Relaxed structures: NaN3

Biaxial strain was applied to NaN3 in the (0001) plane. Positive strain is tensile. The atoms and the rest of the lattice relaxed, so that the only stress is the imposed one.

NaN3 (R-3m), relaxed in r2SCAN+rVV10 (VASP):
{"group": "R-3m", "cell": {"a": 3.549, "c": 15.262}, "sites": [["N", "3b", 0, 0, 0.5], ["N", "6c", 0, 0, 0.4228], ["Na", "3a", 0, 0, 0]]}

NaN3 (R-3m), -1.6% biaxial strain in the (0001) plane, relaxed in r2SCAN (VASP):
{"group": "R-3m", "cell": {"a": 3.53, "c": 15.373}, "sites": [["N", "3b", 0, 0, 0.5], ["N", "6c", 0, 0, 0.4233], ["Na", "3a", 0, 0, 0]]}

NaN3 (R-3m), -1.6% biaxial strain in the (0001) plane, relaxed in PBEsol (VASP):
{"group": "R-3m", "cell": {"a": 3.578, "c": 15.372}, "sites": [["N", "3b", 0, 0, 0.5], ["N", "6c", 0, 0, 0.4231], ["Na", "3a", 0, 0, 0]]}

NaN3 (R-3m), -1.6% biaxial strain in the (0001) plane, relaxed in r2SCAN+rVV10 (VASP):
{"group": "R-3m", "cell": {"a": 3.493, "c": 15.366}, "sites": [["N", "3b", 0, 0, 0.5], ["N", "6c", 0, 0, 0.4233], ["Na", "3a", 0, 0, 0]]}

NaN3 (R-3m), -1.6% biaxial strain in the (0001) plane, relaxed in LDA (SIESTA):
{"group": "R-3m", "cell": {"a": 3.443, "c": 15.305}, "sites": [["N", "3b", 0, 0, 0.5], ["N", "6c", 0, 0, 0.4216], ["Na", "3a", 0, 0, 0]]}

NaN3 (R-3m), -0.8% biaxial strain in the (0001) plane, relaxed in r2SCAN (VASP):
{"group": "R-3m", "cell": {"a": 3.558, "c": 15.323}, "sites": [["N", "3b", 0, 0, 0.5], ["N", "6c", 0, 0, 0.4231], ["Na", "3a", 0, 0, 0]]}

NaN3 (R-3m), -0.8% biaxial strain in the (0001) plane, relaxed in PBEsol (VASP):
{"group": "R-3m", "cell": {"a": 3.607, "c": 15.317}, "sites": [["N", "3b", 0, 0, 0.5], ["N", "6c", 0, 0, 0.4228], ["Na", "3a", 0, 0, 0]]}

NaN3 (R-3m), -0.8% biaxial strain in the (0001) plane, relaxed in r2SCAN+rVV10 (VASP):
{"group": "R-3m", "cell": {"a": 3.521, "c": 15.314}, "sites": [["N", "3b", 0, 0, 0.5], ["N", "6c", 0, 0, 0.423], ["Na", "3a", 0, 0, 0]]}

NaN3 (R-3m), -0.8% biaxial strain in the (0001) plane, relaxed in LDA (SIESTA):
{"group": "R-3m", "cell": {"a": 3.471, "c": 15.243}, "sites": [["N", "3b", 0, 0, 0.5], ["N", "6c", 0, 0, 0.4212], ["Na", "3a", 0, 0, 0]]}

NaN3 (R-3m), +0.8% biaxial strain in the (0001) plane, relaxed in r2SCAN (VASP):
{"group": "R-3m", "cell": {"a": 3.616, "c": 15.221}, "sites": [["N", "3b", 0, 0, 0.5], ["N", "6c", 0, 0, 0.4225], ["Na", "3a", 0, 0, 0]]}

NaN3 (R-3m), +0.8% biaxial strain in the (0001) plane, relaxed in PBEsol (VASP):
{"group": "R-3m", "cell": {"a": 3.666, "c": 15.208}, "sites": [["N", "3b", 0, 0, 0.5], ["N", "6c", 0, 0, 0.4222], ["Na", "3a", 0, 0, 0]]}

NaN3 (R-3m), +0.8% biaxial strain in the (0001) plane, relaxed in r2SCAN+rVV10 (VASP):
{"group": "R-3m", "cell": {"a": 3.578, "c": 15.209}, "sites": [["N", "3b", 0, 0, 0.5], ["N", "6c", 0, 0, 0.4225], ["Na", "3a", 0, 0, 0]]}

NaN3 (R-3m), +0.8% biaxial strain in the (0001) plane, relaxed in LDA (SIESTA):
{"group": "R-3m", "cell": {"a": 3.527, "c": 15.12}, "sites": [["N", "3b", 0, 0, 0.5], ["N", "6c", 0, 0, 0.4206], ["Na", "3a", 0, 0, 0]]}

NaN3 (R-3m), +1.6% biaxial strain in the (0001) plane, relaxed in r2SCAN (VASP):
{"group": "R-3m", "cell": {"a": 3.644, "c": 15.168}, "sites": [["N", "3b", 0, 0, 0.5], ["N", "6c", 0, 0, 0.4222], ["Na", "3a", 0, 0, 0]]}

NaN3 (R-3m), +1.6% biaxial strain in the (0001) plane, relaxed in PBEsol (VASP):
{"group": "R-3m", "cell": {"a": 3.695, "c": 15.155}, "sites": [["N", "3b", 0, 0, 0.5], ["N", "6c", 0, 0, 0.4219], ["Na", "3a", 0, 0, 0]]}

NaN3 (R-3m), +1.6% biaxial strain in the (0001) plane, relaxed in r2SCAN+rVV10 (VASP):
{"group": "R-3m", "cell": {"a": 3.606, "c": 15.156}, "sites": [["N", "3b", 0, 0, 0.5], ["N", "6c", 0, 0, 0.4222], ["Na", "3a", 0, 0, 0]]}

NaN3 (R-3m), +1.6% biaxial strain in the (0001) plane, relaxed in LDA (SIESTA):
{"group": "R-3m", "cell": {"a": 3.555, "c": 15.058}, "sites": [["N", "3b", 0, 0, 0.5], ["N", "6c", 0, 0, 0.4202], ["Na", "3a", 0, 0, 0]]}

NaN3 (R-3m), +1.6% biaxial strain in the (0001) plane, other dimensions held, relaxed in r2SCAN (VASP):
{"group": "R-3m", "cell": {"a": 3.644, "c": 15.273}, "sites": [["N", "3b", 0, 0, 0.5], ["N", "6c", 0, 0, 0.4227], ["Na", "3a", 0, 0, 0]]}

NaN3 (R-3m), +1.6% biaxial strain in the (0001) plane, other dimensions held, relaxed in PBEsol (VASP):
{"group": "R-3m", "cell": {"a": 3.695, "c": 15.262}, "sites": [["N", "3b", 0, 0, 0.5], ["N", "6c", 0, 0, 0.4225], ["Na", "3a", 0, 0, 0]]}

NaN3 (R-3m), +1.6% biaxial strain in the (0001) plane, other dimensions held, relaxed in r2SCAN+rVV10 (VASP):
{"group": "R-3m", "cell": {"a": 3.606, "c": 15.262}, "sites": [["N", "3b", 0, 0, 0.5], ["N", "6c", 0, 0, 0.4227], ["Na", "3a", 0, 0, 0]]}

NaN3 (R-3m), +1.6% biaxial strain in the (0001) plane, other dimensions held, relaxed in LDA (SIESTA):
{"group": "R-3m", "cell": {"a": 3.555, "c": 15.182}, "sites": [["N", "3b", 0, 0, 0.5], ["N", "6c", 0, 0, 0.4208], ["Na", "3a", 0, 0, 0]]}
